Relaxed structures: Rh2CoPb

In Rh2CoPb, every Pb atom was replaced by Ge or In. Each began in the structure of Rh2CoPb, and the atoms and the lattice relaxed within its symmetry.

Rh2CoPb (I4/mmm), spin-polarized, relaxed in vdW-DF2 (VASP):
{"group": "I4/mmm", "cell": {"a": 4.293, "c": 7.484}, "sites": [["Co", "2a", 0, 0, 0], ["Pb", "2b", 0, 0, 0.5], ["Rh", "4d", 0, 0.5, 0.25]]}

Rh2CoGe (I4/mmm), spin-polarized, unstable to distortion according to a learned potential, relaxed in vdW-DF2 (VASP):
{"group": "I4/mmm", "cell": {"a": 4.102, "c": 6.934}, "sites": [["Co", "2a", 0, 0, 0], ["Ge", "2b", 0, 0, 0.5], ["Rh", "4d", 0, 0.5, 0.25]]}

Rh2CoGe (I4/mmm), spin-polarized, unstable to distortion according to a learned potential, relaxed in r2SCAN (our DFT code) (doubtful):
{"group": "I4/mmm", "cell": {"a": 4.149, "c": 6.126}, "sites": [["Co", "2a", 0, 0, 0], ["Ge", "2b", 0, 0, 0.5], ["Rh", "4d", 0, 0.5, 0.25]]}

Rh2CoIn (I4/mmm), spin-polarized, relaxed in vdW-DF2 (VASP):
{"group": "I4/mmm", "cell": {"a": 4.301, "c": 7.074}, "sites": [["Co", "2a", 0, 0, 0], ["In", "2b", 0, 0, 0.5], ["Rh", "4d", 0, 0.5, 0.25]]}

Rh2CoGe (I4/mmm), held on the lattice of Rh2CoPb, spin-polarized, relaxed in PBEsol (our DFT code):
{"group": "I4/mmm", "cell": {"a": 4.039, "c": 7.309}, "sites": [["Co", "2a", 0, 0, 0], ["Ge", "2b", 0, 0, 0.5], ["Rh", "4d", 0, 0.5, 0.25]]}

Rh2CoGe (I4/mmm), held on the lattice of Rh2CoPb, spin-polarized, relaxed in vdW-DF2 (VASP):
{"group": "I4/mmm", "cell": {"a": 4.292, "c": 7.487}, "sites": [["Co", "2a", 0, 0, 0], ["Ge", "2b", 0, 0, 0.5], ["Rh", "4d", 0, 0.5, 0.25]]}

Rh2CoGe (I4/mmm), held on the lattice of Rh2CoPb, spin-polarized, relaxed in r2SCAN (our DFT code) (doubtful: it relaxed to a cell whose proportions differ from the given one's by over 8%):
{"group": "I4/mmm", "cell": {"a": 4.247, "c": 6.838}, "sites": [["Co", "2a", 0, 0, 0], ["Ge", "2b", 0, 0, 0.5], ["Rh", "4d", 0, 0.5, 0.25]]}
